Relaxed structures from a DFT study of Y on Al's site in AlN (P63mc)

They can include metastable forms and reference structures, such as a clean host or a free molecule. Learned potentials proposed many of the starting structures, and made any amorphous part.

A periodic cell (Al31N32Y), relaxed in r2SCAN:
64
Lattice="7.7677 2.6908 -4.9791 -1.5535 8.0724 -4.9791 7.7677 2.6908 4.9791" pbc="T T T"
N 4.66 9.884 -8.059
N 7.776 9.872 -8.051
Al 3.119 8.968 -7.463
Al 6.211 8.989 -7.468
N 7.762 6.555 -5.659
N 4.679 6.267 -5.557
N 3.164 8.958 -5.572
N 6.205 9.024 -5.576
N 9.343 9.008 -5.572
N 10.852 11.621 -5.572
Y 7.77 4.484 -5.038
Al 3.119 7.169 -4.984
Al 9.334 7.239 -4.981
Al 6.194 7.25 -4.978
Al 4.669 9.872 -4.964
Al 7.775 9.858 -4.974
Al 10.876 9.865 -4.967
Al 12.378 12.514 -4.981
N 1.575 4.499 -3.086
N 4.659 4.482 -3.069
N 10.874 4.474 -3.072
N 3.113 7.171 -3.09
N 6.217 7.177 -3.07
N 9.305 7.167 -3.08
N 12.388 7.19 -3.089
N 4.657 9.84 -3.086
N 7.772 9.833 -3.091
N 10.874 9.866 -3.068
N 13.949 9.892 -3.09
N 7.765 4.485 -2.826
Al 3.103 3.583 -2.482
Al -0.006 3.658 -2.531
Al 1.568 6.284 -2.485
Al 4.661 6.279 -2.492
Al 10.855 6.27 -2.488
Al 3.109 8.952 -2.485
Al 6.215 8.973 -2.483
Al 9.328 8.958 -2.484
Al 12.426 8.97 -2.479
Al 6.19 3.581 -2.411
Al 9.34 3.576 -2.41
Al 7.762 6.301 -2.411
N 1.799 0.754 -0.681
N 13.739 6.145 -0.68
N 3.092 3.577 -0.581
N 4.653 6.282 -0.594
N 10.822 6.259 -0.596
N 9.361 8.925 -0.593
N 6.215 8.987 -0.581
N 6.182 3.592 -0.521
N 9.327 3.584 -0.521
N 7.747 6.3 -0.521
Al 3.181 1.77 0
Al 4.632 4.5 0.01
Al 7.756 4.489 0.025
Al 10.886 4.482 0.005
Al 6.187 7.192 0.009
Al 9.318 7.165 0.014
Al 12.353 7.154 0.002
Al 7.825 9.812 0
N 10.905 4.496 1.888
N 7.763 4.487 1.987
Al 6.149 3.557 2.447
Al 9.382 3.552 2.444

A periodic cell (Al31N32Y, charge +2), relaxed in r2SCAN:
64
Lattice="7.7677 2.6908 -4.9791 -1.5535 8.0724 -4.9791 7.7677 2.6908 4.9791" pbc="T T T"
N 7.767 9.816 -8.072
N 4.637 9.737 -7.832
Al 3.071 8.891 -7.397
Al 6.236 8.928 -7.414
N 7.772 6.65 -5.709
Y 7.865 4.536 -5.565
N 6.239 9.012 -5.553
N 9.386 9.046 -5.582
N 4.708 6.249 -5.535
N 3.145 8.933 -5.527
N 10.959 11.733 -5.535
Al 3.115 7.152 -4.966
Al 6.2 7.253 -4.963
Al 9.331 7.274 -4.974
Al 4.679 9.783 -5.021
Al 7.797 9.861 -5.017
Al 10.894 9.928 -4.942
Al 4.613 4.559 -4.718
Al 12.483 12.492 -4.725
N 6.302 3.648 -4.495
N 7.482 4.325 -3.221
N 1.569 4.512 -3.152
N 10.842 4.475 -3.057
N 9.284 7.113 -3.085
N 3.1 7.219 -3.077
N 6.164 7.206 -3.07
N 12.378 7.196 -3.131
N 7.781 9.81 -3.136
N 10.856 9.829 -3.054
N 4.66 9.871 -3.096
N 13.94 9.874 -3.134
N 4.522 4.541 -2.83
Al 9.312 3.506 -2.551
Al -0.006 3.766 -2.6
Al 7.681 6.292 -2.56
Al 1.589 6.291 -2.495
Al 10.877 6.272 -2.481
Al 9.319 8.918 -2.491
Al 3.119 8.994 -2.461
Al 6.209 9.004 -2.48
Al 12.424 8.956 -2.473
Al 6.02 3.482 -2.392
Al 3.014 3.56 -2.45
Al 4.613 6.348 -2.428
N 1.877 0.706 -0.721
N 7.774 6.261 -0.65
N 3.032 3.545 -0.563
N 9.332 3.614 -0.638
N 4.651 6.345 -0.565
N 10.973 6.294 -0.577
N 9.376 8.901 -0.611
N 6.223 9.02 -0.574
N 6.191 3.604 -0.397
Al 4.535 4.562 -0.08
Al 9.369 7.151 -0.051
Al 3.185 1.757 0.031
Al 7.84 4.524 -0.041
Al 10.932 4.509 -0.028
Al 6.209 7.199 -0.033
Al 7.851 9.788 -0.011
Al 6.179 3.603 1.724
N 10.923 4.491 1.856
N 7.814 4.51 1.965
Al 9.482 3.482 2.385

A periodic cell (Al31N32Y, charge -2), relaxed in r2SCAN:
64
Lattice="7.7677 2.6908 -4.9791 -1.5535 8.0724 -4.9791 7.7677 2.6908 4.9791" pbc="T T T"
N 4.626 9.877 -8.054
N 7.777 9.866 -8.053
Al 6.194 8.995 -7.492
N 7.764 6.555 -5.661
N 3.188 8.958 -5.604
N 6.218 9.025 -5.608
N 9.37 8.985 -5.603
N 10.839 11.597 -5.564
N 4.676 6.28 -5.548
Y 7.766 4.375 -5.224
Al 3.114 7.186 -4.998
Al 9.343 7.216 -4.986
Al 6.207 7.265 -4.953
Al 10.886 9.844 -4.964
Al 4.68 9.874 -5.005
Al 7.8 9.851 -5.021
Al 12.363 12.519 -4.975
N 4.582 9.795 -3.164
N 7.867 9.779 -3.178
N 1.578 4.521 -3.103
N 10.889 4.482 -3.051
N 9.351 7.147 -3.095
N 3.106 7.174 -3.104
N 12.466 7.153 -3.071
N 6.209 7.255 -3.053
N 10.906 9.842 -3.07
N 13.941 9.902 -3.092
N 4.623 4.503 -3.048
N 7.751 4.484 -2.924
Al 3.082 3.555 -2.483
Al 6.184 3.595 -2.469
Al 9.322 3.594 -2.47
Al -0.009 3.709 -2.542
Al 1.576 6.289 -2.5
Al 4.673 6.312 -2.494
Al 7.752 6.313 -2.496
Al 10.912 6.268 -2.474
Al 3.099 8.948 -2.481
Al 9.355 8.936 -2.504
Al 12.459 8.934 -2.473
Al 10.839 11.648 -2.498
Al 6.222 9.212 -2.406
N 1.928 0.754 -0.61
N 3.117 3.581 -0.579
N 6.203 3.597 -0.573
N 9.317 3.581 -0.579
N 13.602 6.135 -0.611
N 4.66 6.271 -0.593
N 7.741 6.319 -0.607
N 10.786 6.256 -0.586
N 9.363 8.916 -0.607
N 6.206 8.954 -0.499
Al 3.239 1.789 0.03
Al 4.669 4.487 0.027
Al 7.764 4.524 -0.021
Al 10.857 4.469 0.019
Al 6.193 7.171 0.003
Al 9.29 7.16 -0.006
Al 12.298 7.176 0.035
Al 7.824 9.824 -0.007
N 10.834 4.459 1.9
N 7.771 4.649 1.859
Al 9.181 3.443 2.526
Al 6.359 3.45 2.533

A periodic cell (Al31N32Y, charge -2, atomic moments summing to 0.9 μB), relaxed in r2SCAN:
64
Lattice="7.7677 2.6908 -4.9791 -1.5535 8.0724 -4.9791 7.7677 2.6908 4.9791" pbc="T T T"
N 4.675 9.861 -8.062
N 7.777 9.858 -8.047
Al 3.144 8.95 -7.462
Al 6.225 8.968 -7.461
N 7.753 6.74 -5.559
N 3.165 8.966 -5.568
N 9.381 9.037 -5.565
N 6.179 9.068 -5.572
N 10.875 11.602 -5.58
N 4.665 6.276 -5.515
Y 7.778 4.569 -5.239
Al 3.103 7.171 -4.98
Al 4.656 9.915 -4.964
Al 7.784 9.864 -4.982
Al 12.396 12.5 -4.975
Al 6.168 7.297 -4.942
Al 9.349 7.274 -4.95
Al 10.91 9.863 -4.944
N 1.539 4.507 -3.108
N 4.603 4.468 -3.065
N 10.88 4.473 -3.084
N 3.095 7.178 -3.09
N 9.324 7.186 -3.056
N 12.365 7.176 -3.126
N 7.795 9.847 -3.096
N 4.646 9.866 -3.086
N 13.988 9.899 -3.113
N 6.181 7.201 -3.045
N 10.926 9.843 -3.044
N 7.751 4.502 -2.924
Al 3.006 3.531 -2.46
Al 6.183 3.589 -2.494
Al 9.317 3.586 -2.487
Al 1.558 6.267 -2.477
Al 4.639 6.269 -2.497
Al 7.755 6.302 -2.475
Al 10.858 6.267 -2.497
Al 3.115 8.96 -2.487
Al 6.216 9.007 -2.49
Al 9.346 8.973 -2.473
Al -0.003 3.544 -2.43
Al 12.533 8.922 -2.439
N 1.826 0.695 -0.666
N 13.711 6.099 -0.656
N 3.091 3.584 -0.561
N 6.166 3.599 -0.609
N 9.351 3.574 -0.605
N 4.666 6.279 -0.601
N 7.75 6.283 -0.581
N 10.819 6.251 -0.607
N 9.362 8.908 -0.59
N 6.223 8.978 -0.594
Al 7.763 4.455 -0.055
Al 3.161 1.767 -0.009
Al 4.64 4.493 -0.017
Al 10.899 4.463 -0.03
Al 9.303 7.144 0.009
Al 12.353 7.141 0.013
Al 6.213 7.178 -0.001
Al 7.822 9.791 0.012
N 7.769 4.355 1.808
N 10.953 4.464 1.842
Al 6.151 3.633 2.468
Al 9.389 3.617 2.457

A periodic cell (Al31N32Y, charge -4), relaxed in r2SCAN:
64
Lattice="7.7677 2.6908 -4.9791 -1.5535 8.0724 -4.9791 7.7677 2.6908 4.9791" pbc="T T T"
N 4.6 9.828 -7.938
N 7.824 9.713 -7.807
Al 3.014 8.979 -7.375
Al 6.191 8.973 -7.413
N 7.745 6.601 -5.659
N 4.638 6.291 -5.524
N 9.433 8.942 -5.502
N 3.072 8.972 -5.471
N 6.137 8.995 -5.545
N 10.986 11.607 -5.488
Y 7.934 4.384 -5.222
Al 7.792 9.81 -5.111
Al 6.192 7.23 -4.958
Al 9.332 7.146 -4.897
Al 3.064 7.193 -4.919
Al 4.612 9.859 -4.939
Al 10.91 9.865 -4.895
Al 12.548 12.611 -4.871
Al -0.092 7.343 -4.843
N 7.759 9.764 -3.237
N 1.592 4.468 -3.056
N 4.657 4.48 -3.057
N 6.21 7.169 -3.067
N 12.374 7.229 -3.083
N 4.701 9.848 -3.074
N 13.915 9.885 -3.073
N 3.143 7.162 -3.023
N 9.317 7.218 -2.99
N 10.844 9.876 -2.995
Al 9.31 3.601 -2.758
N 11.047 4.525 -2.827
N 7.69 4.544 -2.556
Al 3.108 3.541 -2.476
Al 4.686 6.26 -2.455
Al 6.248 8.977 -2.493
Al 6.193 3.553 -2.425
Al 1.621 6.222 -2.391
Al 7.77 6.328 -2.4
Al 10.87 6.301 -2.425
Al 3.206 8.957 -2.377
Al 9.26 9.03 -2.396
Al 12.398 8.987 -2.44
N 1.901 0.68 -1.125
N 13.683 6.157 -0.711
N 3.107 3.565 -0.587
N 4.674 6.256 -0.559
N 10.809 6.336 -0.559
N 6.232 8.913 -0.627
N 6.13 3.555 -0.508
N 9.373 3.564 -0.514
N 7.757 6.361 -0.496
N 9.291 8.987 -0.492
Al 7.761 4.487 -0.242
Al 10.951 4.495 -0.122
Al 4.614 4.469 0.023
Al 6.196 7.196 0.026
Al 12.37 7.167 0.022
Al 2.938 1.718 0.136
Al 9.3 7.219 0.056
N 10.946 4.537 1.753
N 7.715 4.518 1.868
Al 9.364 3.554 2.119
Al 6.147 3.577 2.432
Al 7.75 6.342 2.448

A periodic cell (Al31N32Y, charge -4, atomic moments summing to 1 μB), relaxed in r2SCAN:
64
Lattice="7.7677 2.6908 -4.9791 -1.5535 8.0724 -4.9791 7.7677 2.6908 4.9791" pbc="T T T"
N 4.614 9.842 -7.968
N 7.798 9.675 -7.8
Al 6.177 8.946 -7.409
Al 3.029 8.985 -7.397
N 7.703 6.57 -5.697
N 4.62 6.301 -5.529
N 9.419 8.908 -5.498
N 3.068 8.98 -5.491
N 6.126 8.995 -5.537
N 10.976 11.606 -5.498
Al 7.791 9.795 -5.101
Y 7.937 4.388 -4.963
Al 6.18 7.224 -4.969
Al 9.324 7.062 -4.912
Al 3.052 7.206 -4.92
Al 4.605 9.863 -4.934
Al 10.899 9.852 -4.91
Al 12.528 12.611 -4.912
Al -0.018 7.371 -4.839
N 7.761 9.788 -3.225
N 1.586 4.454 -3.067
N 4.666 4.484 -3.068
N 6.217 7.17 -3.068
N 12.384 7.237 -3.089
N 4.703 9.853 -3.068
N 13.906 9.873 -3.089
N 3.127 7.163 -3.023
N 9.318 7.226 -2.989
N 10.845 9.882 -3.01
N 11.055 4.553 -2.821
Al 9.392 3.546 -2.658
N 7.719 4.513 -2.602
Al 3.114 3.542 -2.484
Al 4.683 6.265 -2.465
Al 6.256 8.985 -2.484
Al 6.185 3.557 -2.401
Al 1.606 6.199 -2.388
Al 7.779 6.318 -2.4
Al 10.876 6.321 -2.429
Al 3.202 8.963 -2.389
Al 9.267 9.028 -2.418
Al 12.393 8.989 -2.448
N 1.807 0.749 -1.096
N 13.697 6.188 -0.717
N 3.149 3.572 -0.609
N 4.676 6.268 -0.575
N 10.808 6.34 -0.557
N 6.249 8.939 -0.609
N 6.146 3.56 -0.513
N 9.381 3.552 -0.544
N 7.757 6.35 -0.512
N 9.292 8.996 -0.512
Al 7.769 4.483 -0.193
Al 10.947 4.499 -0.122
Al 4.626 4.482 0.017
Al 6.199 7.205 0.017
Al 9.297 7.224 0.046
Al 12.369 7.179 0.01
Al 2.927 1.71 0.14
N 7.712 4.516 1.803
N 10.938 4.528 1.754
Al 9.341 3.575 2.147
Al 6.164 3.593 2.439
Al 7.738 6.318 2.438

A periodic cell (Al31N32Y, charge -3, atomic moments summing to 0.5 μB), relaxed in r2SCAN:
64
Lattice="7.7677 2.6908 -4.9791 -1.5535 8.0724 -4.9791 7.7677 2.6908 4.9791" pbc="T T T"
N 4.63 9.859 -7.987
N 7.805 9.714 -7.848
Al 3.043 8.987 -7.398
Al 6.19 8.96 -7.416
N 7.748 6.568 -5.648
N 4.65 6.284 -5.524
N 9.409 8.948 -5.516
N 3.095 8.977 -5.494
N 6.143 8.994 -5.547
N 10.937 11.594 -5.516
Y 7.924 4.393 -5.127
Al 7.781 9.818 -5.094
Al 4.604 4.474 -4.947
Al 3.08 7.19 -4.935
Al 6.194 7.228 -4.947
Al 9.337 7.157 -4.915
Al 0.001 7.331 -4.859
Al 4.625 9.864 -4.933
Al 10.896 9.854 -4.907
Al 12.451 12.552 -4.915
N 7.761 9.78 -3.22
N 1.583 4.463 -3.062
N 12.387 7.221 -3.073
N 4.694 9.851 -3.062
N 13.922 9.878 -3.073
N 4.645 4.486 -3.048
N 3.13 7.162 -3.039
N 6.205 7.187 -3.048
N 9.312 7.205 -3.008
N 10.853 9.878 -3.007
N 11.024 4.528 -2.868
Al 9.323 3.586 -2.691
N 7.678 4.536 -2.707
Al 3.104 3.546 -2.474
Al -0.019 3.651 -2.52
Al 4.676 6.269 -2.456
Al 6.248 8.992 -2.474
Al 6.179 3.578 -2.405
Al 1.606 6.223 -2.41
Al 7.758 6.312 -2.405
Al 10.869 6.303 -2.437
Al 3.181 8.951 -2.41
Al 9.273 9.015 -2.419
Al 12.405 8.982 -2.442
N 1.89 0.702 -1.084
N 13.721 6.15 -0.668
N 3.114 3.567 -0.58
N 4.673 6.271 -0.559
N 10.817 6.327 -0.567
N 6.234 8.972 -0.581
N 6.153 3.569 -0.507
N 9.344 3.573 -0.542
N 7.753 6.339 -0.507
N 9.309 8.975 -0.515
Al 7.756 4.49 -0.112
Al 10.922 4.495 -0.115
Al 4.623 4.478 0.028
Al 6.201 7.21 0.028
Al 9.305 7.207 0.046
Al 2.972 1.714 0.12
N 10.946 4.532 1.759
N 7.724 4.51 1.889
Al 9.376 3.555 2.163
Al 6.149 3.571 2.46

A periodic cell (Al31N32Y, charge -1, atomic moments summing to 0.5 μB), relaxed in r2SCAN:
64
Lattice="7.7677 2.6908 -4.9791 -1.5535 8.0724 -4.9791 7.7677 2.6908 4.9791" pbc="T T T"
N 4.651 9.88 -8.058
N 7.779 9.868 -8.054
Al 6.205 8.99 -7.474
Al 3.102 8.981 -7.446
N 7.712 6.585 -5.721
N 4.654 6.285 -5.57
N 9.352 8.946 -5.561
N 3.112 8.991 -5.552
N 6.18 9.033 -5.586
N 10.87 11.598 -5.568
Y 7.828 4.517 -5.058
Al 9.337 7.096 -4.957
Al 3.096 7.195 -4.984
Al 6.179 7.254 -5
Al 7.785 9.822 -4.997
Al 10.871 9.84 -4.969
Al 4.64 9.88 -4.97
Al 12.382 12.521 -4.983
N 1.576 4.493 -3.113
N 4.677 4.492 -3.104
N 3.113 7.164 -3.088
N 6.225 7.173 -3.087
N 12.398 7.197 -3.1
N 4.668 9.839 -3.091
N 7.772 9.824 -3.121
N 10.871 9.879 -3.067
N 13.938 9.899 -3.12
N 10.91 4.467 -3.024
N 9.32 7.197 -3.037
N 7.757 4.471 -2.815
Al 3.123 3.596 -2.517
Al 1.57 6.262 -2.472
Al 4.667 6.275 -2.507
Al 10.862 6.272 -2.489
Al 3.126 8.944 -2.479
Al 6.224 8.972 -2.497
Al 9.327 8.974 -2.48
Al 12.42 8.979 -2.489
Al 6.192 3.582 -2.426
Al 9.346 3.588 -2.424
Al 7.782 6.288 -2.433
N 1.798 0.702 -0.743
N 3.178 3.627 -0.653
N 13.738 6.14 -0.685
N 4.666 6.292 -0.61
N 10.832 6.259 -0.6
N 9.357 8.925 -0.589
N 6.216 8.983 -0.595
N 6.197 3.595 -0.529
N 9.344 3.563 -0.528
N 7.752 6.298 -0.532
Al 3.057 1.847 0.027
Al 4.661 4.514 -0.007
Al 7.772 4.48 -0.003
Al 10.903 4.474 -0.019
Al 6.191 7.195 -0.012
Al 9.327 7.164 -0.006
Al 12.37 7.161 -0.02
Al 7.822 9.808 -0.009
N 10.904 4.502 1.86
N 7.766 4.487 1.961
Al 9.385 3.542 2.41
Al 7.752 6.356 2.415
Al 6.155 3.557 2.452

A periodic cell (Al31N32Y, charge +1, atomic moments summing to 0.8 μB), relaxed in r2SCAN:
64
Lattice="7.7677 2.6908 -4.9791 -1.5535 8.0724 -4.9791 7.7677 2.6908 4.9791" pbc="T T T"
N 4.67 9.89 -8.055
N 7.783 9.879 -8.051
Al 3.127 8.973 -7.464
Al 6.224 8.989 -7.468
N 4.691 6.266 -5.56
N 7.784 6.531 -5.646
N 3.176 8.961 -5.572
N 6.219 9.012 -5.576
N 9.349 9.011 -5.572
N 10.848 11.626 -5.582
Y 7.729 4.444 -5.093
Al 0.063 7.126 -4.97
Al 3.128 7.174 -4.987
Al 6.204 7.244 -4.967
Al 9.349 7.244 -4.974
Al 4.683 9.872 -4.971
Al 7.781 9.861 -4.976
Al 10.884 9.863 -4.966
Al 12.386 12.472 -4.964
N 1.582 4.505 -3.088
N 4.672 4.484 -3.07
N 10.881 4.48 -3.074
N 3.122 7.172 -3.091
N 6.225 7.181 -3.067
N 9.311 7.176 -3.077
N 12.391 7.195 -3.09
N 4.665 9.841 -3.083
N 7.78 9.844 -3.089
N 10.883 9.875 -3.069
N 13.963 9.895 -3.089
N 7.771 4.486 -2.878
Al 3.111 3.592 -2.486
Al 0.005 3.668 -2.534
Al 1.575 6.291 -2.487
Al 4.671 6.285 -2.493
Al 10.855 6.275 -2.497
Al 3.11 8.953 -2.498
Al 6.228 8.973 -2.485
Al 9.336 8.968 -2.489
Al 12.434 8.982 -2.487
Al 6.204 3.588 -2.412
Al 9.343 3.584 -2.423
Al 7.769 6.297 -2.427
N 1.81 0.777 -0.68
N 13.671 6.102 -0.705
N 3.102 3.585 -0.58
N 4.663 6.289 -0.594
N 10.818 6.257 -0.604
N 9.365 8.939 -0.597
N 6.225 8.998 -0.583
N 6.199 3.597 -0.516
N 9.324 3.586 -0.527
N 7.755 6.304 -0.531
Al 3.201 1.787 0.004
Al 4.645 4.508 -0.003
Al 7.768 4.5 0.021
Al 10.879 4.483 -0.002
Al 6.198 7.195 0.007
Al 9.319 7.174 0.011
Al 12.322 7.175 0.012
N 10.915 4.504 1.886
N 7.77 4.491 2
Al 6.152 3.562 2.396
Al 9.395 3.56 2.428

A periodic cell (Al77N78Y), relaxed in r2SCAN:
156
Lattice="10.8748 2.6908 4.9791 6.2141 5.3816 -9.9581 -1.5535 8.0724 9.9581" pbc="T T T"
Al 7.792 6.268 -7.386
N 10.866 6.274 -5.55
N 4.636 6.265 -5.509
N 7.786 6.269 -5.502
Al 6.21 7.18 -4.983
Al 12.415 7.169 -4.966
Al 4.657 4.477 -4.948
Al 7.768 4.482 -4.941
Al 9.328 7.177 -4.943
N 4.666 4.481 -3.054
N 6.214 7.179 -3.074
N 12.426 7.174 -3.061
N 15.534 7.176 -3.066
N 7.776 9.86 -3.059
N 10.87 9.87 -3.066
N 13.981 9.863 -3.069
N 7.77 4.479 -3.045
N 9.33 7.175 -3.048
Al 3.11 3.588 -2.48
Al 6.215 3.582 -2.471
Al 4.665 6.282 -2.481
Al 7.764 6.282 -2.485
Al 10.878 6.274 -2.461
Al 13.981 6.276 -2.478
Al 6.216 8.969 -2.48
Al 9.325 8.969 -2.468
Al 12.422 8.972 -2.477
Al 15.512 8.956 -2.412
N 3.099 3.584 -0.575
N 6.214 3.583 -0.576
N 4.665 6.28 -0.578
N 7.765 6.282 -0.588
N 10.882 6.267 -0.554
N 13.986 6.277 -0.585
N 6.216 8.969 -0.576
N 9.332 8.958 -0.577
N 12.428 8.973 -0.581
N 7.81 11.612 -0.576
N 4.667 11.678 -0.572
N 10.888 11.651 -0.575
N 13.987 11.659 -0.575
Al 3.191 1.776 0.01
Al 4.661 4.486 0.009
Al 7.758 4.493 -0.002
Al 1.576 4.563 0.008
Al 3.129 7.201 0.016
Al 6.215 7.176 0.012
Al 9.317 7.173 -0.001
Al 12.442 7.182 0.001
Al 7.782 9.842 0.016
Al 4.669 9.876 0.014
Al 10.876 9.86 0.017
Al 13.973 9.87 0.031
Al 6.277 12.505 0.012
Al 9.34 12.55 0.012
Al 12.433 12.553 0.014
Al 10.88 4.482 0.058
N 3.109 1.792 1.916
N 1.548 4.49 1.912
N 4.648 4.489 1.907
N 7.738 4.496 1.885
N 3.113 7.182 1.913
N 6.21 7.179 1.913
N 9.299 7.191 1.886
N 12.455 7.197 1.888
N 4.663 9.873 1.913
N 7.762 9.87 1.913
N 10.874 9.863 1.917
N 13.985 9.879 1.923
N 12.426 12.547 1.912
N 6.217 12.563 1.916
N 9.321 12.557 1.915
N 15.532 12.561 1.928
N 10.878 4.483 2.002
N 0 1.795 2.148
Al 9.254 3.55 2.457
Al 3.1 3.589 2.502
Al 6.196 3.59 2.502
Al 1.56 6.286 2.502
Al 4.659 6.28 2.504
Al 7.764 6.28 2.493
Al 10.878 6.355 2.457
Al 3.113 8.972 2.501
Al 6.213 8.972 2.505
Al 9.313 8.979 2.505
Al 12.437 8.984 2.509
Al 4.663 11.665 2.505
Al 7.769 11.661 2.509
Al 10.871 11.657 2.506
Al 13.982 11.666 2.514
Al 9.326 14.349 2.51
Al 12.425 14.335 2.51
N 9.076 3.449 4.309
N 10.875 6.559 4.308
N -0.006 3.618 4.448
N 3.085 3.584 4.404
N 6.144 3.581 4.4
N 1.563 6.28 4.398
N 4.657 6.281 4.404
N 7.769 6.275 4.399
N 3.113 8.971 4.396
N 6.213 8.972 4.405
N 9.291 9.024 4.403
N 12.455 9.031 4.406
N 4.661 11.666 4.408
N 7.758 11.673 4.408
N 10.862 11.658 4.404
N 13.989 11.679 4.412
N 12.391 14.299 4.408
Y 10.877 4.483 4.919
Al 1.552 4.493 5.008
Al 4.626 4.489 4.995
Al 7.685 4.466 4.984
Al 3.108 7.183 4.993
Al 6.211 7.177 4.992
Al 9.296 7.248 4.983
Al 1.566 9.87 4.978
Al 4.661 9.869 4.99
Al 7.751 9.891 5
Al 10.87 9.875 4.993
Al 12.413 12.531 5.003
Al 9.316 12.557 5
Al 13.928 15.192 4.988
N 0.01 7.145 6.867
N 3.111 7.178 6.894
N 6.216 7.175 6.89
N 9.321 7.176 6.886
N 1.586 9.877 6.865
N 4.673 9.867 6.886
N 7.769 9.874 6.9
N 10.875 9.868 6.897
N 9.321 12.556 6.902
N 12.424 12.55 6.904
Al 0.072 8.93 7.438
Al 1.566 6.266 7.487
Al 4.664 6.278 7.486
Al 7.769 6.277 7.481
Al 10.873 6.308 7.545
Al 3.128 8.971 7.483
Al 6.219 8.968 7.481
Al 9.321 8.969 7.479
Al 7.772 11.663 7.501
Al 10.87 11.659 7.495
N 0.249 8.833 9.289
N 3.178 8.963 9.381
N 6.232 8.964 9.377
N 9.326 8.967 9.373
N 7.776 11.663 9.408
N 10.873 11.659 9.403
Al 9.313 7.184 9.991
Al 4.697 9.867 9.98
Al 7.777 9.855 9.961
Al 10.88 9.852 9.959
N 7.765 9.836 11.848
N 4.667 9.867 11.879
Al 9.325 8.972 12.46

A periodic cell (Al77N78Y, charge -1, atomic moments summing to 0.5 μB), relaxed in r2SCAN:
156
Lattice="10.8748 2.6908 4.9791 6.2141 5.3816 -9.9581 -1.5535 8.0724 9.9581" pbc="T T T"
Al 7.789 6.286 -7.396
N 4.622 6.265 -5.508
N 7.785 6.268 -5.503
N 10.879 6.26 -5.536
Al 4.66 4.478 -4.961
Al 6.204 7.178 -4.999
Al 9.333 7.172 -4.952
Al 12.421 7.167 -4.966
Al 7.765 4.483 -4.946
N 4.681 4.488 -3.078
N 7.771 4.477 -3.051
N 6.213 7.179 -3.082
N 9.329 7.175 -3.052
N 12.425 7.175 -3.061
N 15.526 7.172 -3.067
N 7.772 9.863 -3.061
N 10.867 9.876 -3.062
N 13.971 9.864 -3.068
Al 3.124 3.594 -2.499
Al 6.214 3.584 -2.47
Al 4.666 6.28 -2.486
Al 7.761 6.281 -2.493
Al 10.875 6.271 -2.469
Al 13.978 6.272 -2.484
Al 6.214 8.966 -2.486
Al 9.322 8.97 -2.476
Al 12.418 8.973 -2.478
Al 15.502 8.955 -2.416
N 3.18 3.628 -0.632
N 6.232 3.587 -0.576
N 4.677 6.292 -0.583
N 7.762 6.281 -0.596
N 10.877 6.266 -0.565
N 13.985 6.278 -0.595
N 6.216 8.969 -0.582
N 9.332 8.962 -0.584
N 12.42 8.976 -0.585
N 7.808 11.6 -0.577
N 4.656 11.66 -0.574
N 10.875 11.661 -0.571
N 13.979 11.658 -0.575
Al 3.064 1.846 0.048
Al 1.575 4.413 0.045
Al 4.683 4.499 0.004
Al 7.766 4.493 0.002
Al 3.115 7.168 0.016
Al 6.216 7.18 0.01
Al 9.312 7.175 -0.015
Al 12.438 7.182 -0.009
Al 7.78 9.838 0.016
Al 4.661 9.863 0.01
Al 10.873 9.866 0.02
Al 13.963 9.868 0.036
Al 6.268 12.492 0.001
Al 9.318 12.571 0.016
Al 12.425 12.554 0.016
Al 10.876 4.48 0.05
N 4.653 4.486 1.909
N 7.74 4.498 1.89
N 3.116 7.186 1.916
N 6.205 7.181 1.913
N 9.283 7.195 1.864
N 12.453 7.185 1.868
N 10.877 9.85 1.921
N 4.662 9.877 1.91
N 7.759 9.868 1.914
N 13.974 9.866 1.929
N 9.327 12.549 1.921
N 12.423 12.545 1.914
N 6.219 12.567 1.909
N 15.525 12.553 1.926
N 3.14 1.782 1.972
N 1.557 4.512 1.967
N 10.871 4.481 1.984
N -0.023 1.781 2.178
Al 10.865 6.355 2.436
Al 3.098 3.584 2.515
Al 6.199 3.586 2.506
Al 9.257 3.552 2.475
Al 1.563 6.293 2.508
Al 4.655 6.276 2.503
Al 7.76 6.283 2.494
Al 3.113 8.973 2.497
Al 6.209 8.973 2.502
Al 9.31 8.973 2.506
Al 12.433 8.952 2.534
Al 10.874 11.644 2.508
Al 4.663 11.674 2.498
Al 7.768 11.663 2.504
Al 13.976 11.655 2.514
Al 9.34 14.34 2.521
Al 12.428 14.336 2.51
N 9.077 3.448 4.318
N 10.824 6.584 4.256
N -0.01 3.619 4.449
N 3.09 3.585 4.42
N 6.147 3.582 4.404
N 1.563 6.292 4.407
N 4.651 6.283 4.405
N 7.754 6.276 4.399
N 3.111 8.972 4.391
N 6.203 8.973 4.404
N 9.279 9.028 4.403
N 12.453 8.964 4.427
N 10.866 11.635 4.406
N 4.663 11.662 4.4
N 7.755 11.672 4.404
N 13.983 11.656 4.411
N 12.394 14.292 4.407
Y 10.946 4.522 4.923
Al 1.55 4.498 5.002
Al 4.628 4.491 4.999
Al 7.698 4.464 4.985
Al 3.106 7.189 5.003
Al 6.204 7.177 4.993
Al 9.283 7.247 4.976
Al 10.882 9.839 4.992
Al 1.562 9.87 4.969
Al 4.653 9.87 4.995
Al 7.742 9.891 4.999
Al 9.321 12.543 4.999
Al 12.414 12.521 4.999
Al 13.93 15.2 4.987
N -0.001 7.131 6.848
N 1.577 9.879 6.847
N 3.105 7.188 6.905
N 6.214 7.174 6.893
N 9.324 7.173 6.883
N 4.66 9.866 6.893
N 7.759 9.87 6.899
N 10.872 9.866 6.899
N 12.421 12.545 6.899
N 9.319 12.552 6.9
Al 0.064 8.921 7.416
Al 1.558 6.271 7.486
Al 4.657 6.285 7.49
Al 7.772 6.275 7.48
Al 10.886 6.295 7.536
Al 3.101 8.985 7.512
Al 6.207 8.967 7.483
Al 9.317 8.966 7.474
Al 7.77 11.659 7.497
Al 10.867 11.654 7.49
N 0.248 8.774 9.237
N 3.123 8.989 9.407
N 6.213 8.964 9.379
N 9.314 8.963 9.367
N 7.775 11.661 9.399
N 10.868 11.658 9.395
Al 9.309 7.18 9.988
Al 10.872 9.849 9.95
Al 4.664 9.869 9.981
Al 7.766 9.854 9.96
N 7.765 9.836 11.847
N 4.674 9.865 11.883
Al 9.321 8.966 12.459
